Relaxed structures from a DFT study of Zr on Zn's site in ZnTe (F-43m)

They can include metastable forms and reference structures, such as a clean host or a free molecule. Learned potentials proposed many of the starting structures, and made any amorphous part.

A periodic cell (Te64Zn63Zr, atomic moments summing to 1.3 μB), relaxed in r2SCAN+rVV10:
128
Lattice="-12.1628 0 12.1628 0 12.1628 12.1628 -12.1628 12.1628 0" pbc="T T T"
Zn -3.049 0.006 3.043
Zn -6.084 3.054 3.048
Zn -9.115 6.085 3.048
Te -10.642 10.65 4.545
Te -13.676 13.687 4.546
Te -4.557 4.566 4.565
Te -7.599 7.607 4.564
Zn -0.018 6.031 6.028
Zn -6.122 12.149 6.041
Zn -3.038 3.029 6.069
Zn -9.114 3.055 6.079
Zn -12.165 6.086 6.088
Zn -6.088 6.082 6.074
Zn -15.205 9.123 6.087
Zn -9.138 9.13 6.069
Zn -3.05 9.118 6.087
Zn -18.242 12.162 6.083
Zn -12.173 12.158 6.061
Te -7.598 4.566 7.605
Te -10.644 7.602 7.603
Te -4.563 7.603 7.6
Te -13.684 10.642 7.603
Te -7.606 10.639 7.606
Te -16.724 13.679 7.601
Te -10.649 13.678 7.596
Te -13.688 16.719 7.604
Zn -9.119 0.008 9.115
Zn -12.159 3.046 9.127
Zn -6.092 3.03 9.124
Zn -15.204 6.088 9.122
Zn -9.133 6.078 9.127
Zn -3.053 6.087 9.109
Zn -18.238 9.124 9.12
Zn -12.169 9.123 9.12
Zn -6.076 9.118 9.113
Zn -15.206 12.159 9.119
Zn -9.132 12.169 9.12
Zn -12.161 15.198 9.119
Zn -6.095 15.226 9.134
Zn -9.098 18.225 9.132
Te -13.683 7.602 10.642
Te -7.603 7.607 10.641
Te -16.723 10.642 10.641
Te -10.644 10.643 10.643
Te -19.778 13.688 10.65
Te -13.684 13.681 10.642
Te -7.605 13.683 10.645
Te -16.721 16.72 10.638
Te -10.642 16.718 10.644
Te -10.634 4.553 10.653
Te -4.556 10.662 10.668
Te -13.666 19.764 10.662
Zr -1.397 10.755 10.766
Zn -6.137 6.029 12.146
Zn -15.199 3.045 12.165
Zn -18.238 6.086 12.16
Zn -12.17 6.067 12.156
Zn -15.205 9.123 12.156
Zn -9.131 9.124 12.166
Zn -18.263 12.158 12.152
Zn -12.164 12.166 12.161
Zn -6.091 12.204 12.204
Zn -21.385 15.108 12.236
Zn -15.206 15.198 12.164
Zn -9.12 15.209 12.171
Zn -12.126 18.236 12.199
Zn -9.122 21.282 12.158
Zn -15.288 21.209 12.346
Te -22.966 13.522 13.523
Te -13.673 4.552 13.691
Te -16.722 7.603 13.681
Te -10.647 7.596 13.679
Te -13.682 10.643 13.681
Te -7.605 10.643 13.685
Te -19.779 10.65 13.684
Te -16.73 13.678 13.677
Te -10.642 13.682 13.683
Te -4.559 13.7 13.696
Te -19.803 16.683 13.667
Te -13.682 16.718 13.683
Te -7.598 16.728 13.684
Te -16.797 19.685 13.725
Te -10.631 19.764 13.693
Te -13.667 22.828 13.691
Zn -21.379 12.241 15.109
Zn -24.252 15.108 15.104
Zn -15.199 6.077 15.193
Zn -9.136 6.055 15.191
Zn -18.255 9.13 15.189
Zn -12.159 9.124 15.195
Zn -6.101 9.131 15.226
Zn -15.205 12.169 15.194
Zn -9.119 12.173 15.207
Zn -18.271 15.191 15.191
Zn -12.154 15.209 15.206
Zn -15.193 18.224 15.228
Zn -12.167 21.28 15.202
Te -13.685 7.608 16.722
Te -16.719 10.639 16.72
Te -10.641 10.643 16.721
Te -19.795 13.662 16.693
Te -13.681 13.683 16.721
Te -7.598 13.685 16.728
Te -22.822 16.684 16.687
Te -16.74 16.708 16.716
Te -10.641 16.728 16.728
Te -19.775 19.744 16.715
Te -13.687 19.763 16.727
Te -16.724 22.801 16.724
Zn -9.101 9.131 18.226
Zn -12.121 12.205 18.235
Zn -21.297 15.191 18.217
Zn -15.191 15.225 18.231
Zn -18.247 18.24 18.242
Te -16.78 13.715 19.709
Te -19.772 16.708 19.749
Te -22.766 19.687 19.694
Te -13.657 10.663 19.77
Te -10.629 13.701 19.767
Te -13.684 16.722 19.769
Te -16.727 19.759 19.761
Te -19.764 22.801 19.765
Zn -15.243 12.375 21.245
Zn -24.14 21.214 21.206
Te -16.719 16.723 22.804
Te -19.761 19.763 22.801
Te -22.797 22.834 22.826
Te -13.611 13.686 22.876

A periodic cell (Te64Zn63Zr, charge -2), relaxed in r2SCAN+rVV10:
128
Lattice="-12.1628 0 12.1628 0 12.1628 12.1628 -12.1628 12.1628 0" pbc="T T T"
Zn -2.142 2.045 0.782
Te -7.6 7.611 4.546
Te -10.648 10.657 4.526
Te -13.685 13.682 4.518
Te -4.562 4.563 4.558
Zn -3.024 3.035 6.056
Zn -6.078 6.095 6.071
Zn -9.122 9.157 6.059
Zn -12.166 12.187 6.053
Te -7.599 4.566 7.593
Te -10.637 7.622 7.578
Te -4.559 7.6 7.598
Te -13.673 10.645 7.591
Te -7.596 10.659 7.573
Te -16.717 13.683 7.595
Te -10.631 13.677 7.597
Te -13.681 16.721 7.601
Zn -12.068 3.177 8.968
Zn -6.074 3.05 9.113
Zn -9.113 6.11 9.107
Zn -12.165 9.119 9.124
Zn -6.085 9.142 9.108
Zn -15.198 12.158 9.118
Zn -9.088 12.173 9.129
Zn -12.144 15.208 9.114
Zn -15.182 18.27 9.131
Zn -2.051 11.277 10.076
Te -10.611 4.584 10.628
Te -13.686 7.581 10.621
Te -7.6 7.608 10.633
Te -16.713 10.63 10.636
Te -10.634 10.64 10.638
Te -4.592 10.615 10.649
Te -19.751 13.684 10.635
Te -13.675 13.683 10.638
Te -7.558 13.691 10.623
Te -16.716 16.728 10.64
Te -10.627 16.716 10.645
Te -13.674 19.806 10.638
Zn -21.241 9.104 12.134
Zn -9.086 15.183 12.148
Zn -12.162 18.266 12.136
Zn -12.184 6.062 12.16
Zn -6.1 6.076 12.155
Zn -15.19 9.097 12.159
Zn -9.126 9.114 12.17
Zn -3.11 9.112 12.22
Zn -18.227 12.165 12.156
Zn -12.152 12.158 12.164
Zn -6.071 12.153 12.165
Zn -21.281 15.202 12.165
Zn -15.197 15.207 12.165
Te -13.728 22.856 13.631
Te -13.698 4.566 13.678
Te -16.729 7.583 13.658
Te -10.644 7.584 13.678
Te -19.75 10.64 13.671
Te -13.677 10.634 13.68
Te -7.603 10.624 13.684
Te -4.614 13.646 13.745
Te -22.795 13.674 13.68
Te -16.711 13.681 13.686
Te -10.633 13.679 13.682
Te -19.767 16.719 13.681
Te -13.668 16.728 13.675
Te -7.595 16.738 13.661
Te -16.756 19.712 13.716
Te -10.637 19.78 13.667
Zn -12.187 21.358 15.112
Zn -12.133 3.103 15.184
Zn -15.198 6.078 15.182
Zn -18.216 9.124 15.183
Zn -12.153 9.114 15.2
Zn -9.118 12.145 15.2
Zn -21.26 12.184 15.186
Zn -15.19 12.153 15.219
Zn -18.23 15.219 15.208
Zn -12.164 15.196 15.205
Zn -6.097 15.218 15.199
Zn -21.286 18.243 15.211
Zn -15.203 18.224 15.22
Zn -9.117 18.248 15.179
Zn -18.26 21.268 15.211
Zn -15.27 24.247 15.239
Te -13.675 7.582 16.708
Te -16.728 10.644 16.723
Te -10.633 10.63 16.723
Te -19.753 13.694 16.709
Te -13.683 13.686 16.731
Te -7.602 13.68 16.719
Te -22.769 16.715 16.749
Te -16.701 16.701 16.74
Te -10.633 16.73 16.71
Te -19.754 19.737 16.733
Te -13.681 19.819 16.66
Te -16.762 22.752 16.787
Zn -15.197 9.104 18.216
Zn -12.168 12.153 18.248
Zn -9.108 15.199 18.228
Zn -24.314 18.233 18.229
Zn -12.165 18.314 18.167
Zn -21.278 21.262 18.236
Zn -6.101 12.163 18.257
Zn -18.207 12.255 18.262
Zn -15.268 15.131 18.328
Zn -21.237 15.207 18.264
Zn -18.231 18.215 18.257
Zn -15.2 21.249 18.269
Te -13.653 10.579 19.711
Te -10.601 13.668 19.741
Te -13.68 16.813 19.657
Te -22.746 19.691 19.743
Te -16.636 13.532 19.838
Te -19.692 16.666 19.792
Te -16.698 19.718 19.784
Te -19.766 22.79 19.768
Zn -24.251 21.259 21.204
Zn -18.05 15.187 21.276
Zn -21.22 18.188 21.27
Zn -18.224 21.26 21.264
Zn -21.279 24.294 21.305
Zn -15.26 18.134 21.353
Te -14.053 14.133 22.266
Te -19.736 19.742 22.783
Te -22.789 22.767 22.818
Te -16.614 16.605 22.938
Zr -12.528 12.6 23.867
Zn -18.183 18.182 24.222

A periodic cell (Te64Zn63Zr, charge -1, atomic moments summing to 1.8 μB), relaxed in r2SCAN+rVV10:
128
Lattice="-12.1628 0 12.1628 0 12.1628 12.1628 -12.1628 12.1628 0" pbc="T T T"
Zn -6.079 3.043 3.039
Zn -9.126 6.089 3.037
Te -10.642 10.646 4.543
Te -13.682 13.683 4.546
Te -4.559 4.561 4.562
Te -7.603 7.604 4.561
Zn -0.014 6.033 6.034
Zn -9.126 3.042 6.085
Zn -6.085 6.084 6.078
Zn -9.14 9.134 6.067
Zn -3.039 9.119 6.091
Zn -6.113 12.148 6.051
Zn -12.173 12.158 6.055
Zn -15.196 15.188 6.067
Te -7.601 4.561 7.604
Te -10.646 7.6 7.602
Te -4.564 7.6 7.599
Te -13.685 10.639 7.601
Te -7.609 10.635 7.605
Te -16.726 13.676 7.6
Te -10.649 13.675 7.595
Te -13.689 16.714 7.601
Zn -9.137 6.07 9.133
Zn -3.045 6.09 9.118
Zn -12.17 9.12 9.12
Zn -6.072 9.12 9.124
Zn -15.208 12.158 9.118
Zn -9.126 12.17 9.12
Zn -18.258 15.188 9.13
Zn -12.159 15.201 9.118
Zn -6.093 15.22 9.134
Zn -9.101 18.226 9.131
Te -10.636 4.546 10.65
Te -13.684 7.598 10.642
Te -7.61 7.6 10.641
Te -16.725 10.639 10.641
Te -10.645 10.641 10.643
Te -4.564 10.646 10.647
Te -19.78 13.682 10.643
Te -13.684 13.68 10.642
Te -7.602 13.678 10.649
Te -16.726 16.714 10.637
Te -10.644 16.719 10.646
Te -13.685 19.76 10.643
Zr -1.494 10.666 10.672
Zn -6.13 6.034 12.149
Zn -12.169 6.057 12.159
Zn -15.206 9.12 12.156
Zn -9.127 9.121 12.169
Zn -18.271 12.158 12.154
Zn -12.164 12.165 12.162
Zn -6.064 12.173 12.182
Zn -21.385 15.1 12.235
Zn -15.208 15.201 12.167
Zn -9.12 15.207 12.164
Zn -12.152 18.265 12.174
Zn -15.269 21.246 12.384
Te -22.963 13.516 13.523
Te -13.677 4.545 13.691
Te -16.724 7.599 13.68
Te -10.647 7.593 13.679
Te -19.781 10.646 13.683
Te -13.683 10.641 13.681
Te -7.605 10.643 13.685
Te -16.73 13.675 13.677
Te -10.642 13.681 13.683
Te -4.558 13.691 13.69
Te -19.801 16.681 13.666
Te -13.68 16.719 13.682
Te -7.599 16.726 13.684
Te -16.791 19.69 13.724
Te -10.638 19.768 13.689
Te -13.633 22.867 13.681
Zn -21.377 12.241 15.111
Zn -24.252 15.099 15.102
Zn -15.193 6.07 15.19
Zn -18.258 9.133 15.186
Zn -12.157 9.121 15.199
Zn -6.1 9.127 15.223
Zn -15.205 12.169 15.2
Zn -9.12 12.164 15.206
Zn -18.271 15.19 15.193
Zn -12.162 15.207 15.206
Zn -21.298 18.213 15.191
Zn -15.195 18.227 15.226
Zn -12.188 21.304 15.181
Zn -15.195 24.308 15.184
Te -13.684 7.599 16.716
Te -16.721 10.634 16.718
Te -10.641 10.643 16.721
Te -19.79 13.659 16.698
Te -13.677 13.678 16.724
Te -7.599 13.683 16.727
Te -22.822 16.68 16.687
Te -16.738 16.706 16.716
Te -10.643 16.726 16.727
Te -19.776 19.741 16.713
Te -13.685 19.764 16.726
Te -16.725 22.801 16.724
Zn -9.104 9.127 18.227
Zn -21.295 15.19 18.217
Zn -15.193 15.22 18.233
Zn -18.249 18.235 18.241
Zn -12.173 18.246 18.249
Zn -15.209 21.283 18.244
Zn -18.246 24.316 18.245
Zn -12.143 12.174 18.263
Te -16.772 13.713 19.717
Te -22.766 19.69 19.699
Te -13.679 10.645 19.762
Te -10.637 13.691 19.77
Te -19.773 16.705 19.752
Te -13.682 16.719 19.771
Te -16.73 19.756 19.76
Te -19.766 22.801 19.765
Zn -24.108 21.244 21.223
Zn -15.215 12.412 21.273
Zn -12.182 15.184 21.311
Zn -15.207 18.244 21.282
Zn -18.245 21.283 21.28
Zn -21.307 24.307 21.296
Te -16.718 16.719 22.807
Te -19.763 19.764 22.804
Te -13.576 13.675 22.915
Te -22.81 22.865 22.858
Zn -15.181 15.184 24.308
Zn -18.24 18.246 24.317
Zn -21.308 21.303 24.301

A periodic cell (Te64Zn63Zr, charge +1, atomic moments summing to 0.6 μB), relaxed in r2SCAN+rVV10:
128
Lattice="-12.1628 0 12.1628 0 12.1628 12.1628 -12.1628 12.1628 0" pbc="T T T"
Zn -3.096 3.107 0.041
Zn -6.072 6.074 0.018
Zn -9.046 9.048 0.03
Zn -3.106 0.044 3.1
Zn -6.092 3.054 3.052
Zn -0.041 3.101 3.087
Zn -9.113 6.075 3.051
Zn -3.055 6.102 3.059
Zn -12.135 9.058 3.1
Zn -6.075 9.119 3.052
Zn -9.075 12.132 3.083
Te -4.563 4.563 4.565
Te -7.601 7.603 4.562
Te -10.646 10.644 4.563
Te -13.681 13.68 4.568
Zn -6.081 0.014 6.081
Zn -9.115 3.051 6.076
Zn -3.048 3.05 6.085
Zn -12.147 6.076 6.088
Zn -6.081 6.089 6.081
Zn -0.017 6.075 6.073
Zn -15.199 9.125 6.091
Zn -9.116 9.121 6.081
Zn -3.047 9.121 6.08
Zn -12.162 12.165 6.098
Zn -6.082 12.151 6.08
Zn -9.126 15.202 6.088
Te -7.598 4.563 7.598
Te -10.642 7.608 7.599
Te -4.56 7.603 7.602
Te -13.682 10.645 7.603
Te -7.606 10.642 7.602
Te -16.722 13.683 7.599
Te -10.643 13.684 7.604
Te -13.685 16.719 7.601
Zn -9.055 0.046 9.06
Zn -12.123 3.101 9.074
Zn -6.071 3.053 9.109
Zn -15.202 6.094 9.126
Zn -9.108 6.102 9.103
Zn -3.049 6.074 9.11
Zn -18.231 9.124 9.127
Zn -12.161 9.128 9.123
Zn -6.089 9.119 9.11
Zn -0.03 9.057 9.062
Zn -3.091 12.13 9.077
Zn -15.202 12.169 9.123
Zn -9.124 12.164 9.123
Zn -12.165 15.205 9.123
Zn -6.09 15.204 9.127
Zn -9.122 18.23 9.124
Te -10.637 4.588 10.636
Te -13.683 7.607 10.642
Te -7.602 7.606 10.639
Te -16.721 10.645 10.643
Te -10.642 10.644 10.642
Te -4.574 10.64 10.643
Te -19.748 13.686 10.642
Te -13.683 13.684 10.642
Te -7.605 13.684 10.643
Te -16.722 16.721 10.639
Te -10.643 16.721 10.644
Te -13.686 19.748 10.64
Zn -9.069 3.106 12.121
Zn -6.093 6.072 12.143
Zn -3.121 9.044 12.132
Zn -12.163 6.107 12.162
Zn -15.203 9.128 12.165
Zn -9.123 9.128 12.161
Zn -18.225 12.166 12.163
Zn -12.163 12.167 12.163
Zn -6.1 12.166 12.162
Zn -15.202 15.205 12.16
Zn -9.124 15.205 12.165
Zn -12.163 18.23 12.162
Zr -12.164 24.263 12.161
Te -13.688 4.588 13.689
Te -16.723 7.606 13.686
Te -10.641 7.607 13.684
Te -19.752 10.64 13.683
Te -13.683 10.644 13.684
Te -7.604 10.645 13.684
Te -16.72 13.684 13.683
Te -10.641 13.684 13.684
Te -4.575 13.686 13.685
Te -22.727 13.784 13.741
Te -19.753 16.735 13.689
Te -13.681 16.72 13.683
Te -7.603 16.722 13.687
Te -16.756 19.729 13.693
Te -10.638 19.75 13.686
Te -13.806 22.68 13.776
Zn -9.124 6.093 15.199
Zn -12.165 9.128 15.202
Zn -6.096 9.123 15.199
Zn -15.201 12.164 15.202
Zn -9.123 12.169 15.203
Zn -18.236 15.204 15.198
Zn -12.16 15.205 15.202
Zn -15.204 18.229 15.201
Te -13.683 7.608 16.727
Te -16.719 10.642 16.724
Te -10.642 10.645 16.723
Te -19.755 13.689 16.731
Te -13.682 13.684 16.722
Te -7.602 13.684 16.726
Te -22.799 16.732 16.731
Te -16.727 16.72 16.728
Te -10.639 16.721 16.724
Te -13.693 19.737 16.744
Te -19.766 19.763 16.726
Te -16.738 22.792 16.737
Zn -9.128 9.125 18.234
Zn -12.164 12.165 18.227
Zn -15.2 15.202 18.237
Zn -18.244 18.248 18.244
Te -22.796 19.737 19.745
Te -13.679 10.644 19.762
Te -16.734 13.689 19.757
Te -10.643 13.682 19.758
Te -19.762 16.72 19.761
Te -13.69 16.733 19.758
Te -16.722 19.764 19.765
Te -19.749 22.792 19.751
Te -13.765 13.783 22.745
Te -22.684 22.682 22.709
Te -16.735 16.736 22.799
Te -19.734 19.731 22.796

A periodic cell (Te27Zn26Zr, atomic moments summing to 1.2 μB), relaxed in r2SCAN+rVV10:
54
Lattice="9.1221 0 -9.1221 0 9.1221 -9.1221 9.1221 9.1221 0" pbc="T T T"
Zr 18.218 18.208 -18.232
Te 13.654 13.673 -16.712
Te 10.718 10.738 -16.623
Te 16.597 16.6 -16.615
Zn 9.115 6.047 -15.161
Zn 12.178 9.117 -15.166
Zn 15.188 12.169 -15.198
Te 10.622 7.599 -13.679
Te 7.579 10.637 -13.683
Te 13.661 10.656 -13.673
Te 10.63 13.678 -13.682
Te 16.697 13.677 -13.669
Te 13.663 16.725 -13.677
Zn 9.119 3.072 -12.181
Zn 12.142 6.091 -12.156
Zn 9.102 9.133 -12.159
Zn 15.156 9.116 -12.187
Zn 6.063 6.098 -12.15
Zn 12.141 12.177 -12.146
Te 16.613 10.736 -10.731
Te 10.721 16.611 -10.733
Te 10.622 4.566 -10.637
Te 7.583 7.605 -10.635
Te 13.661 7.599 -10.637
Te 4.538 10.637 -10.642
Te 10.621 10.642 -10.637
Te 7.577 13.673 -10.643
Te 13.673 13.679 -10.636
Zn 6.045 3.073 -9.103
Zn 12.169 3.071 -9.134
Zn 15.146 6.044 -9.13
Zn 3.059 6.058 -9.102
Zn 9.102 6.095 -9.111
Zn 6.062 9.137 -9.115
Zn 12.145 9.135 -9.114
Zn 9.103 12.175 -9.115
Te 7.58 4.567 -7.591
Te 4.548 7.602 -7.596
Te 10.624 7.605 -7.595
Te 7.584 10.643 -7.596
Te 13.669 10.64 -7.598
Te 10.627 13.68 -7.597
Zn 9.091 3.074 -6.05
Zn 6.063 6.095 -6.069
Zn 12.142 6.095 -6.074
Zn 9.106 9.136 -6.072
Zn 15.16 9.128 -6.054
Zn 12.148 12.166 -6.078
Te 4.54 4.559 -4.556
Te 7.587 7.601 -4.556
Te 10.629 10.641 -4.555
Zn 9.093 6.053 -3.065
Zn 12.164 9.127 -3.057
Zn 6.058 3.039 -3.041

A periodic cell (Te27Zn26Zr, charge +2), relaxed in HSE06:
54
Lattice="9.1221 0 -9.1221 0 9.1221 -9.1221 9.1221 9.1221 0" pbc="T T T"
Te 10.641 10.664 -16.73
Te 13.669 13.666 -16.704
Te 16.618 16.644 -16.613
Te 10.643 7.612 -13.666
Te 7.613 10.643 -13.657
Te 13.681 10.666 -13.685
Te 10.664 13.665 -13.697
Te 16.705 13.67 -13.67
Te 13.683 16.709 -13.683
Zn 6.098 6.105 -12.144
Zn 9.125 9.126 -12.136
Zn 12.147 12.153 -12.143
Te 16.703 10.692 -10.656
Te 13.693 13.67 -10.659
Te 10.759 16.645 -10.743
Te 10.639 4.585 -10.638
Te 7.604 7.604 -10.639
Te 13.67 7.61 -10.64
Te 4.589 10.644 -10.631
Te 10.64 10.64 -10.639
Te 7.614 13.676 -10.632
Zn 9.122 6.113 -9.121
Zn 6.107 9.126 -9.117
Zn 12.14 9.125 -9.123
Zn 9.124 12.145 -9.119
Zr 9.103 18.127 -9.142
Zn 6.025 3.109 -9.039
Zn 3.123 6.019 -9.046
Te 7.605 4.585 -7.604
Te 4.578 7.612 -7.598
Te 10.64 7.603 -7.604
Te 7.605 10.639 -7.602
Te 13.656 10.642 -7.61
Te 10.633 13.674 -7.609
Zn 3.041 3.06 -6.077
Zn 6.074 6.085 -6.066
Zn 12.148 6.104 -6.097
Zn 9.121 9.124 -6.103
Zn 6.101 12.154 -6.097
Zn 6.004 0.106 -6.002
Zn 9.047 3.103 -6.029
Zn 0.071 6.019 -5.998
Zn 3.09 9.081 -6.031
Te 4.561 4.558 -4.56
Te 7.605 7.61 -4.57
Te 10.631 10.641 -4.584
Zn 3.123 0.107 -3.117
Zn 0.079 3.108 -3.094
Zn 9.064 6.018 -3.116
Zn 6.028 9.08 -3.093
Zn 6.083 3.063 -3.04
Zn 3.053 6.085 -3.049
Zn 3.092 3.103 -0.075
Zn 6.005 6.017 -0.064

A periodic cell (Te27Zn26Zr, charge +1, net moment 1 μB), relaxed in HSE06:
54
Lattice="9.1221 0 -9.1221 0 9.1221 -9.1221 9.1221 9.1221 0" pbc="T T T"
Te 10.677 10.724 -16.693
Te 13.668 13.661 -16.709
Te 16.594 16.601 -16.61
Te 10.637 7.611 -13.681
Te 7.609 10.641 -13.672
Te 13.682 10.653 -13.682
Te 10.658 13.665 -13.691
Te 16.709 13.669 -13.676
Te 13.683 16.709 -13.683
Zn 6.095 6.096 -12.149
Zn 9.123 9.128 -12.148
Zn 12.155 12.155 -12.149
Te 10.771 16.605 -10.755
Te 16.678 10.745 -10.684
Te 13.694 13.667 -10.654
Te 10.647 4.59 -10.646
Te 7.604 7.605 -10.64
Te 13.675 7.608 -10.64
Te 4.579 10.644 -10.639
Te 10.639 10.638 -10.637
Te 7.604 13.671 -10.64
Zn 6.049 3.094 -9.068
Zn 3.106 6.031 -9.081
Zn 9.123 6.104 -9.12
Zn 6.096 9.129 -9.12
Zn 12.152 9.129 -9.119
Zn 9.124 12.158 -9.12
Zr 9.108 18.138 -9.133
Te 7.599 4.59 -7.594
Te 4.571 7.609 -7.601
Te 10.641 7.605 -7.602
Te 7.607 10.638 -7.604
Te 13.667 10.644 -7.603
Te 10.641 13.672 -7.603
Zn 3.042 3.053 -6.073
Zn 6.075 6.099 -6.064
Zn 12.152 6.094 -6.091
Zn 3.068 9.107 -6.055
Zn 9.124 9.128 -6.091
Zn 6.093 12.155 -6.09
Zn 6.027 0.066 -6.026
Zn 9.079 3.089 -6.049
Zn 0.035 6.035 -6.025
Te 4.561 4.562 -4.56
Te 7.61 7.61 -4.559
Te 10.636 10.641 -4.571
Zn 3.1 0.067 -3.093
Zn 0.05 3.097 -3.075
Zn 9.092 6.031 -3.094
Zn 3.05 6.099 -3.053
Zn 6.055 9.107 -3.064
Zn 6.083 3.054 -3.046
Zn 3.07 3.084 -0.047
Zn 6.014 6.024 -0.035

A periodic cell (Te27Zn26Zr, net moment 2 μB), relaxed in HSE06:
54
Lattice="9.1221 0 -9.1221 0 9.1221 -9.1221 9.1221 9.1221 0" pbc="T T T"
Zn 12.057 12.056 -18.173
Zn 15.122 15.139 -18.034
Te 10.456 10.456 -16.916
Te 13.613 13.593 -16.68
Te 16.747 16.754 -16.704
Zn 12.063 9.21 -15.309
Zn 9.198 12.056 -15.315
Zn 9.135 6.102 -15.185
Zn 6.099 9.146 -15.179
Zn 15.243 12.184 -15.172
Zn 12.191 15.228 -15.178
Te 10.686 13.596 -13.756
Te 10.671 7.628 -13.674
Te 7.628 10.673 -13.668
Te 13.631 10.663 -13.741
Te 16.75 13.69 -13.655
Te 13.706 16.734 -13.664
Zn 9.135 9.138 -12.159
Zn 15.195 9.383 -12.176
Zn 9.343 15.148 -12.242
Zn 9.152 3.062 -12.127
Zn 6.108 6.101 -12.142
Zn 12.19 6.116 -12.146
Zn 3.071 9.149 -12.147
Zn 12.199 12.185 -12.132
Te 10.687 4.58 -10.614
Te 7.625 7.615 -10.625
Te 13.736 7.647 -10.594
Te 4.584 10.674 -10.62
Te 10.663 10.652 -10.63
Te 7.648 13.725 -10.6
Te 13.715 13.691 -10.623
Te 10.669 16.764 -10.614
Te 16.843 10.653 -10.527
Zn 6.119 3.062 -9.1
Zn 3.066 6.104 -9.115
Zn 9.139 6.091 -9.11
Zn 6.093 9.139 -9.114
Zn 12.181 9.179 -9.065
Zn 9.179 12.18 -9.072
Te 7.635 4.579 -7.564
Te 4.577 7.628 -7.578
Te 10.666 7.609 -7.584
Te 7.623 10.652 -7.587
Te 13.712 10.675 -7.569
Te 10.675 13.712 -7.576
Zn 3.071 3.082 -6.056
Zn 6.104 6.115 -6.06
Zn 9.187 9.18 -6.067
Te 4.592 4.596 -4.535
Te 7.655 7.648 -4.513
Te 10.682 10.676 -4.536
Zn 6.102 3.075 -3.027
Zr 7.758 7.735 -1.368

A periodic cell (Te27Zn26Zr, charge -1, net moment 3 μB), relaxed in HSE06:
54
Lattice="9.1221 0 -9.1221 0 9.1221 -9.1221 9.1221 9.1221 0" pbc="T T T"
Zn 12.065 12.059 -18.178
Zn 15.156 15.179 -17.997
Te 10.47 10.46 -16.905
Te 13.627 13.602 -16.687
Te 16.79 16.805 -16.712
Zn 12.075 9.206 -15.298
Zn 9.196 12.058 -15.309
Zn 9.114 6.125 -15.201
Zn 6.108 9.125 -15.201
Zn 15.245 12.183 -15.174
Zn 12.189 15.22 -15.182
Te 10.671 7.622 -13.669
Te 7.62 10.665 -13.672
Te 13.646 10.661 -13.727
Te 10.683 13.602 -13.745
Te 16.753 13.692 -13.655
Te 13.7 16.735 -13.668
Zn 9.143 9.149 -12.159
Zn 9.374 15.178 -12.213
Zn 9.126 3.041 -12.111
Zn 6.101 6.101 -12.147
Zn 12.197 6.119 -12.133
Zn 3.046 9.125 -12.136
Zn 15.225 9.406 -12.149
Zn 6.105 12.198 -12.146
Zn 12.199 12.182 -12.13
Te 10.679 4.576 -10.619
Te 7.625 7.617 -10.625
Te 13.73 7.632 -10.606
Te 4.579 10.665 -10.63
Te 10.665 10.655 -10.616
Te 7.627 13.721 -10.623
Te 13.714 13.692 -10.618
Te 10.657 16.806 -10.576
Te 16.882 10.639 -10.487
Zn 6.135 3.041 -9.122
Zn 3.048 6.125 -9.134
Zn 9.145 6.09 -9.104
Zn 6.092 9.149 -9.106
Zn 12.206 9.151 -9.084
Zn 9.152 12.21 -9.099
Te 7.63 4.574 -7.57
Te 4.582 7.621 -7.579
Te 10.668 7.616 -7.582
Te 7.635 10.654 -7.585
Te 13.709 10.676 -7.573
Te 10.667 13.718 -7.581
Zn 3.062 3.082 -6.063
Zn 6.117 6.118 -6.052
Zn 9.168 9.151 -6.043
Te 4.588 4.594 -4.539
Te 7.645 7.631 -4.52
Te 10.676 10.676 -4.537
Zr 7.665 7.654 -1.46

A periodic cell (Te27Zn26Zr, charge -2), relaxed in HSE06:
54
Lattice="9.1221 0 -9.1221 0 9.1221 -9.1221 9.1221 9.1221 0" pbc="T T T"
Te 10.583 10.661 -16.787
Te 16.651 16.844 -16.829
Te 13.633 13.643 -16.686
Zn 18.169 15.331 -15.344
Zn 12.162 9.266 -15.223
Zn 15.115 18.169 -15.154
Zn 15.103 12.094 -15.115
Te 10.594 7.655 -13.763
Te 16.684 13.793 -13.815
Te 7.567 10.665 -13.738
Te 10.705 13.592 -13.667
Te 13.746 10.483 -13.612
Te 13.623 16.667 -13.613
Zn 12.126 6.167 -12.217
Zn 9.102 9.169 -12.189
Zn 12.347 12.147 -12.162
Zn 15.118 15.098 -12.089
Zn 12.12 18.228 -12.128
Te 16.29 11.102 -11.254
Te 10.632 4.614 -10.691
Te 7.563 7.61 -10.688
Te 4.548 10.667 -10.663
Te 10.634 10.671 -10.665
Te 7.572 13.751 -10.654
Te 13.608 7.603 -10.632
Te 10.598 16.691 -10.623
Te 13.797 13.544 -10.489
Zr 17.848 9.607 -9.648
Zn 9.095 12.194 -9.152
Zn 12.215 15.152 -9.239
Zn 12.127 3.077 -9.143
Zn 9.052 6.077 -9.143
Zn 15.099 6.096 -9.062
Zn 6.062 9.124 -9.124
Zn 12.113 9.132 -9.112
Zn 6.881 2.043 -8.408
Te 7.508 4.559 -7.656
Te 4.49 7.624 -7.64
Te 10.586 7.582 -7.615
Te 7.567 10.671 -7.614
Te 10.609 13.731 -7.64
Te 13.579 10.601 -7.518
Zn 9.108 3.141 -6.133
Zn 6.03 6.103 -6.141
Zn 12.107 6.075 -6.072
Zn 9.078 9.135 -6.093
Zn 12.108 12.216 -6.093
Te 4.523 4.592 -4.576
Te 7.604 7.537 -4.634
Te 10.638 10.642 -4.59
Zn 0.052 3.201 -3.216
Zn 6.083 3.085 -3.063
Zn 9.182 6.061 -3.142
Zn 7.026 8.244 -2.111
